Relaxed structures: Ga5AlN3P3

One point defect at a time was put into Ga5AlN3P3: Ga vacancy (next to 4 P); Ga vacancy (next to 3 N and 1 P). The perfect cell has 36 atoms. Its lattice was held, and the atoms relaxed.

Ga5AlN3P3 (Cm), relaxed in r2SCAN+D3(BJ)-ATM:
{"group": "Cm", "cell": {"a": 11.497, "b": 3.526, "c": 9.819, "beta": 114.26}, "sites": [["Al", "2a", 0.4936, 0.5, 0.0422], ["Ga", "2a", 0.0045, 0, 0.4573], ["Ga", "2a", 0.1489, 0.5, 0.3033], ["Ga", "2a", 0.1909, 0.5, 0.869], ["Ga", "2a", 0.3222, 0, 0.1705], ["Ga", "2a", 0.3465, 0, 0.6662], ["N", "2a", 0.1585, 0, 0.2036], ["N", "2a", 0.3369, 0.5, 0.0693], ["N", "2a", 0.4949, 0, 0.3452], ["P", "2a", 0.0037, 0.5, 0.9], ["P", "2a", 0.1668, 0, 0.7072], ["P", "2a", 0.3326, 0.5, 0.5162]]}

A neutral Ga vacancy (next to 4 P) in Ga5AlN3P3 (Cm), 36-atom cell, relaxed in r2SCAN:
35
Lattice="5.7634 -5.305 0.0429 -5.7634 -5.305 -0.0429 4.1245 0 -8.9527" pbc="T T T"
P 3.643 -8.831 -8.034
P 3.643 -1.779 -8.034
P 4.082 -5.305 -7.884
Ga 7.096 -7.021 -7.819
Ga 7.096 -3.589 -7.819
Ga 1.562 -5.305 -7.635
P 6.017 -5.305 -6.651
P 1.011 -7.136 -6.314
P 1.011 -3.474 -6.314
Ga 4.513 -8.686 -5.923
Ga 4.513 -1.924 -5.923
P -1.804 -5.305 -4.765
P 4.114 -6.775 -4.652
P 4.114 -3.835 -4.652
Ga 1.908 -7.074 -4.083
Ga 1.908 -3.536 -4.083
Ga 7.548 -5.305 -3.928
N 1.477 -8.869 -3.069
N 1.445 -5.305 -3.108
N 1.477 -1.741 -3.069
Ga -0.504 -5.305 -2.779
Ga -0.497 -8.855 -2.73
Ga -0.497 -1.755 -2.73
N -0.983 -7.041 -1.843
N -0.983 -3.569 -1.843
N 4.807 -5.305 -1.719
Ga -2.985 -7.053 -1.532
Ga 2.75 -5.305 -1.54
Ga -2.985 -3.557 -1.532
N 2.174 -7.125 -0.681
N 2.174 -3.485 -0.681
N -3.482 -5.305 -0.534
Al 0.267 -7.072 -0.402
Al 0.267 -3.538 -0.402
Al -5.454 -5.305 -0.347

A neutral Ga vacancy (next to 4 P) in Ga5AlN3P3 (Cm), 36-atom cell, relaxed in PBEsol:
35
Lattice="5.753 -5.2915 0.0432 -5.753 -5.2915 -0.0432 4.1167 0 -8.9536" pbc="T T T"
P 3.63 -8.809 -8.028
P 3.63 -1.774 -8.028
P 4.059 -5.291 -7.86
Ga 7.071 -6.988 -7.814
Ga 7.071 -3.595 -7.814
Ga 1.549 -5.291 -7.639
P 5.974 -5.291 -6.608
P 1.013 -7.124 -6.31
P 1.013 -3.459 -6.31
Ga 4.502 -8.648 -5.917
Ga 4.502 -1.935 -5.917
P -1.796 -5.291 -4.776
P 4.126 -6.704 -4.678
P 4.126 -3.879 -4.678
Ga 1.92 -7.054 -4.081
Ga 1.92 -3.529 -4.081
Ga 7.536 -5.291 -3.935
N 1.482 -8.839 -3.07
N 1.445 -5.291 -3.109
N 1.482 -1.743 -3.07
Ga -0.504 -5.291 -2.786
Ga -0.496 -8.833 -2.738
Ga -0.496 -1.75 -2.738
N -0.988 -7.026 -1.853
N -0.988 -3.556 -1.853
N 4.796 -5.291 -1.721
Ga -2.979 -7.037 -1.531
Ga 2.747 -5.291 -1.538
Ga -2.979 -3.546 -1.531
N 2.17 -7.1 -0.679
N 2.17 -3.483 -0.679
N -3.468 -5.291 -0.536
Al 0.262 -7.05 -0.403
Al -5.437 -5.291 -0.352
Al 0.262 -3.533 -0.403

A neutral Ga vacancy (next to 4 P) in Ga5AlN3P3 (Cm), 36-atom cell, relaxed in r2SCAN+D3(BJ)-ATM:
35
Lattice="5.7485 -5.2891 0.0467 -5.7485 -5.2891 -0.0467 4.1077 0 -8.919" pbc="T T T"
P 3.631 -8.804 -8.005
P 3.631 -1.774 -8.005
Ga 7.076 -7 -7.785
P 4.068 -5.289 -7.843
Ga 7.076 -3.578 -7.785
Ga 1.558 -5.289 -7.61
P 6.005 -5.289 -6.607
P 1.005 -7.113 -6.289
P 1.005 -3.465 -6.289
Ga 4.497 -8.658 -5.899
Ga 4.497 -1.92 -5.899
P -1.809 -5.289 -4.752
P 4.1 -6.746 -4.634
P 4.1 -3.832 -4.634
Ga 1.897 -7.053 -4.066
Ga 1.897 -3.525 -4.066
Ga 7.508 -5.289 -3.934
N 1.47 -8.841 -3.061
N 1.436 -5.289 -3.095
N 1.47 -1.737 -3.061
Ga -0.509 -5.289 -2.772
Ga -0.499 -8.827 -2.719
Ga -0.499 -1.751 -2.719
N -0.983 -7.019 -1.837
N -0.983 -3.559 -1.837
N 4.793 -5.289 -1.71
Ga -2.979 -7.03 -1.532
Ga 2.744 -5.289 -1.533
Ga -2.979 -3.548 -1.532
N 2.17 -7.102 -0.677
N 2.17 -3.477 -0.677
N -3.47 -5.289 -0.535
Al 0.267 -7.048 -0.398
Al 0.267 -3.53 -0.398
Al -5.436 -5.289 -0.35

A neutral Ga vacancy (next to 3 N and 1 P) in Ga5AlN3P3 (Cm), 36-atom cell, relaxed in r2SCAN:
35
Lattice="5.7634 -5.305 0.0429 -5.7634 -5.305 -0.0429 4.1245 0 -8.9527" pbc="T T T"
P 3.637 -5.305 -8.092
P 3.659 -8.843 -8.015
P 3.659 -1.767 -8.015
Ga 1.365 -5.305 -7.854
Ga 7.12 -7.068 -7.804
Ga 7.12 -3.543 -7.804
P 0.969 -7.068 -6.345
P 6.788 -5.305 -6.273
P 0.969 -3.542 -6.345
Ga 4.531 -5.305 -6.001
Ga -1.27 -3.663 -5.912
Ga 4.493 -1.642 -5.869
P 4.063 -7.083 -4.659
P 4.063 -3.527 -4.659
P -1.515 -5.305 -4.304
Ga 1.817 -7.016 -4.057
Ga -3.819 -5.305 -4.095
Ga 1.817 -3.594 -4.057
N 1.483 -8.826 -3.111
N 1.703 -5.305 -3.147
N 1.483 -1.784 -3.111
Ga -0.484 -8.897 -2.747
Ga -0.484 -1.713 -2.747
N 4.81 -5.305 -1.792
N -1.099 -7.386 -1.741
N -1.099 -3.224 -1.741
Ga -3.002 -7.116 -1.592
Ga -3.002 -3.494 -1.592
Ga 2.772 -5.305 -1.548
N -3.599 -5.305 -0.677
N 2.121 -7.04 -0.606
N 2.121 -3.57 -0.606
Al 0.219 -7.035 -0.518
Al -5.494 -5.305 -0.453
Al 0.219 -3.575 -0.518

A neutral Ga vacancy (next to 3 N and 1 P) in Ga5AlN3P3 (Cm), 36-atom cell, relaxed in PBEsol:
35
Lattice="5.753 -5.2915 0.0432 -5.753 -5.2915 -0.0432 4.1167 0 -8.9536" pbc="T T T"
P 3.627 -5.291 -8.088
P 3.652 -8.812 -8.01
P 3.652 -1.771 -8.01
Ga 1.352 -5.291 -7.855
Ga 7.1 -7.053 -7.811
Ga 7.1 -3.53 -7.811
P 0.96 -7.051 -6.34
P 6.795 -5.291 -6.271
P 0.96 -3.532 -6.34
Ga 4.533 -5.291 -6.004
Ga -1.285 -6.893 -5.9
Ga -1.285 -3.69 -5.9
P 4.052 -7.071 -4.666
P 4.052 -3.512 -4.666
P -1.464 -5.291 -4.22
Ga 1.805 -7 -4.055
Ga -3.789 -5.291 -4.097
Ga 1.805 -3.583 -4.055
N 1.48 -8.804 -3.116
N 1.687 -5.291 -3.142
N 1.48 -1.779 -3.116
Ga -0.484 -8.874 -2.752
Ga -0.484 -1.709 -2.752
N -1.099 -7.354 -1.759
N 4.795 -5.291 -1.797
N -1.099 -3.229 -1.759
Ga -2.998 -7.094 -1.595
Ga -2.998 -3.489 -1.595
Ga 2.772 -5.291 -1.549
N -3.588 -5.291 -0.685
N 2.123 -7.022 -0.616
N 2.123 -3.561 -0.616
Al 0.221 -7.011 -0.531
Al -5.486 -5.291 -0.454
Al 0.221 -3.572 -0.531

A neutral Ga vacancy (next to 3 N and 1 P) in Ga5AlN3P3 (Cm), 36-atom cell, relaxed in r2SCAN+D3(BJ)-ATM:
35
Lattice="5.7485 -5.2891 0.0467 -5.7485 -5.2891 -0.0467 4.1077 0 -8.919" pbc="T T T"
P 3.622 -5.289 -8.061
P 3.646 -8.813 -7.985
P 3.646 -1.765 -7.985
Ga 7.097 -7.047 -7.772
Ga 1.355 -5.289 -7.824
Ga 7.097 -3.531 -7.772
P 0.962 -7.047 -6.321
P 0.962 -3.531 -6.321
P 6.771 -5.289 -6.245
Ga 4.518 -5.289 -5.977
Ga -1.273 -6.921 -5.888
Ga -1.273 -3.657 -5.888
P 4.044 -7.061 -4.64
P 4.044 -3.517 -4.64
P -1.504 -5.289 -4.268
Ga -3.809 -5.289 -4.084
Ga 1.802 -6.993 -4.04
Ga 1.802 -3.585 -4.04
N 1.476 -8.8 -3.101
N 1.678 -5.289 -3.127
N 1.476 -1.778 -3.101
Ga -0.485 -8.87 -2.742
Ga -0.485 -1.708 -2.742
N 4.795 -5.289 -1.784
N -1.095 -7.356 -1.742
N -1.095 -3.222 -1.742
Ga -2.995 -7.091 -1.59
Ga -2.995 -3.487 -1.59
Ga 2.765 -5.289 -1.542
N -3.588 -5.289 -0.679
N 2.12 -7.02 -0.605
N 2.12 -3.559 -0.605
Al 0.223 -7.009 -0.523
Al -5.479 -5.289 -0.457
Al 0.223 -3.569 -0.523
